Orthorhombic LaSc3Se6 from first principles

This crystal was derived from LaSc3O6 (Imm2; itself made from LaAlO3 by substitution) by replacing O by Se.

r2SCAN: meta-GGA DFT (VASP), gave the structure
HSEsol: hybrid DFT (VASP), at the r2SCAN geometry
PBEsol: plane-wave DFT (VASP), relaxed for itself

Computing times, on virtual CPUs of a shared Intel Xeon server
Method | k-points | One run
r2SCAN (VASP) | 5×5×5 | 4.1 min on 4 CPUs
PBEsol (VASP) | 5×5×5 | 4.1 min on 2 CPUs
SCAN (VASP) | 5×5×5 | 16 min on 1 CPU
HSEsol (VASP) | 3×3×3 | 5 min on 12 CPUs
One run is the wall time to compute the 10-atom cell from scratch, at fixed geometry with those k-points, plus any analysis of its bands, orbitals and charges, which differs between methods.

A machine-learned potential finds that this structure, once disturbed, distorts and gains at least 59 meV per atom.

data_LaSc3Se6
_symmetry_space_group_name_H-M 'Imm2'
_symmetry_Int_Tables_number 44
_cell_length_a 7.364
_cell_length_b 10.165
_cell_length_c 6.903
_cell_angle_alpha 90
_cell_angle_beta 90
_cell_angle_gamma 90
loop_
_atom_site_label
_atom_site_fract_x
_atom_site_fract_y
_atom_site_fract_z
Se1 0.2669 0.173 0.2688
Se2 0 0.5 0.3257
Se3 0 0 0.624
Sc1 0 0.2501 0.4984
Sc2 0.5 0 0.4365
La1 0 0 0.042

La has 5 Se at 2.89 to 3.07 Å.

Property | Method and value
Band gap (eV) | r2SCAN gives 1.00, HSEsol gives 1.40, PBEsol gives 0.57
Formation energy (eV/atom) | r2SCAN gives −1.921, PBEsol gives −1.647
Volume per atom (Å³) | r2SCAN gives 25.84, PBEsol gives 24.91
Harmonic-mean electron mass (m_e) | r2SCAN gives 0.667, PBEsol gives 0.549
Harmonic-mean hole mass (m_e) | r2SCAN gives 0.52, PBEsol gives 0.43

In r2SCAN the gap is direct; the valence edge is mainly Se p; the conduction edge is mainly Sc d.

At 0 K, the machine-learned potential MACE-MPA-0+D3(BJ) finds it unstable, with imaginary vibration at the zone centre (down to 46i cm⁻¹).